Relaxed structures: Ge3N4

One point defect at a time was put into Ge3N4: N vacancy (site 4 of 4); H interstitial. The perfect cell has 28 atoms. Its lattice was held, and the atoms relaxed.

A neutral N vacancy (site 4 of 4) in Ge3N4 (P31c), 28-atom cell, spin-polarized, relaxed in PBEsol (Quantum ESPRESSO):
{"group": "P3", "cell": {"a": 8.23, "c": 5.951}, "sites": [["Ge", "3d", 0.0818, 0.5108, 0.7254], ["Ge", "3d", 0.087, 0.8334, 0.025], ["Ge", "3d", 0.2535, 0.168, 0.5246], ["Ge", "3d", 0.5188, 0.0952, 0.2232], ["N", "1a", 0, 0, 0.0264], ["N", "1a", 0, 0, 0.5277], ["N", "1b", "1/3", "2/3", 0.6663], ["N", "3d", 0.0017, 0.6817, 0.7727], ["N", "3d", 0.0021, 0.6811, 0.2735], ["N", "3d", 0.0398, 0.3854, 0.9967], ["N", "3d", 0.3918, 0.0486, 0.4971]]}

A neutral H interstitial in Ge3N4 (P31c), 28-atom cell, relaxed in PBEsol (Quantum ESPRESSO):
{"group": "P3", "cell": {"a": 8.23, "c": 5.951}, "sites": [["Ge", "3d", 0.0813, 0.5825, 0.0303], ["Ge", "3d", 0.1652, 0.7517, 0.5325], ["Ge", "3d", 0.2641, 0.1023, 0.2349], ["Ge", "3d", 0.4165, 0.1792, 0.7319], ["H", "1a", 0, 0, 0.975], ["N", "1a", 0, 0, 0.1507], ["N", "1b", "1/3", "2/3", 0.0337], ["N", "1b", "1/3", "2/3", 0.5347], ["N", "1c", "2/3", "1/3", 0.6626], ["N", "3d", 0.0133, 0.6635, 0.281], ["N", "3d", 0.0143, 0.6705, 0.782], ["N", "3d", 0.2797, 0.0095, 0.5078], ["N", "3d", 0.3788, 0.0539, 0.0022]]}
